Relaxed structures: CrIrAl2

Films of CrIrAl2 with (110) faces were cut to different thicknesses. Each has the bulk's composition, and bare surfaces. The in-plane lattice was held at the bulk's, and all atoms relaxed.

The (110) surface of CrIrAl2 (Fm-3m), 4.2 Å film, spin-polarized, relaxed in PBEsol (our DFT code):
8
Lattice="4.2344 0 0 0 5.9884 0 0 0 15.1172" pbc="T T F"
Al 0 1.376 6.351
Al 0 4.613 6.351
Cr 2.117 2.994 6.474
Ir 2.117 0 6.742
Ir 0 2.994 8.375
Cr 0 0 8.643
Al 2.117 1.619 8.766
Al 2.117 4.37 8.766

The (110) surface of CrIrAl2 (Fm-3m), 4.2 Å film, spin-polarized, relaxed in r2SCAN (VASP):
8
Lattice="4.2685 0 0 0 6.0366 0 0 0 15.1172" pbc="T T F"
Cr 2.134 3.018 6.348
Al 0 1.336 6.419
Al 0 4.7 6.419
Ir 2.134 0 6.78
Ir 0 3.018 8.337
Al 2.134 1.682 8.698
Al 2.134 4.355 8.698
Cr 0 0 8.769

The (110) surface of CrIrAl2 (Fm-3m), 6.4 Å film, spin-polarized, relaxed in PBEsol (our DFT code):
12
Lattice="4.2344 0 0 0 5.9884 0 0 0 17.2344" pbc="T T F"
Al 0 1.442 6.384
Al 0 4.546 6.384
Cr 2.117 2.994 6.488
Ir 2.117 0 6.641
Cr 0 0 8.617
Al 2.117 1.532 8.617
Ir 0 2.994 8.617
Al 2.117 4.456 8.617
Ir 2.117 0 10.594
Cr 2.117 2.994 10.747
Al 0 1.442 10.851
Al 0 4.546 10.851

The (110) surface of CrIrAl2 (Fm-3m), 6.4 Å film, spin-polarized, relaxed in r2SCAN (VASP):
12
Lattice="4.2685 0 0 0 6.0366 0 0 0 17.2344" pbc="T T F"
Al 0 1.427 6.393
Cr 2.134 3.018 6.442
Al 0 4.609 6.393
Ir 2.134 0 6.631
Cr 0 0 8.617
Al 2.134 1.544 8.617
Ir 0 3.018 8.617
Al 2.134 4.493 8.617
Ir 2.134 0 10.604
Al 0 1.427 10.841
Cr 2.134 3.018 10.792
Al 0 4.609 10.841

The (110) surface of CrIrAl2 (Fm-3m), 8.5 Å film, spin-polarized, relaxed in PBEsol (our DFT code):
16
Lattice="4.2344 0 0 0 5.9884 0 0 0 19.3516" pbc="T T F"
Al 0 1.449 6.353
Al 0 4.539 6.353
Cr 2.117 2.994 6.507
Ir 2.117 0 6.644
Cr 0 0 8.578
Al 2.117 1.516 8.635
Ir 0 2.994 8.639
Al 2.117 4.472 8.635
Ir 2.117 0 10.713
Al 0 1.478 10.717
Al 0 4.511 10.717
Cr 2.117 2.994 10.773
Ir 0 2.994 12.707
Cr 0 0 12.845
Al 2.117 1.545 12.999
Al 2.117 4.443 12.999

The (110) surface of CrIrAl2 (Fm-3m), 8.5 Å film, spin-polarized, relaxed in r2SCAN (VASP):
16
Lattice="4.2685 0 0 0 6.0366 0 0 0 19.3516" pbc="T T F"
Al 0 1.443 6.362
Al 0 4.594 6.362
Cr 2.134 3.018 6.453
Ir 2.134 0 6.625
Cr 0 0 8.611
Al 2.134 1.527 8.606
Ir 0 3.018 8.642
Al 2.134 4.51 8.606
Ir 2.134 0 10.709
Al 0 1.492 10.746
Cr 2.134 3.018 10.741
Al 0 4.545 10.746
Ir 0 3.018 12.727
Cr 0 0 12.899
Al 2.134 1.576 12.989
Al 2.134 4.461 12.989
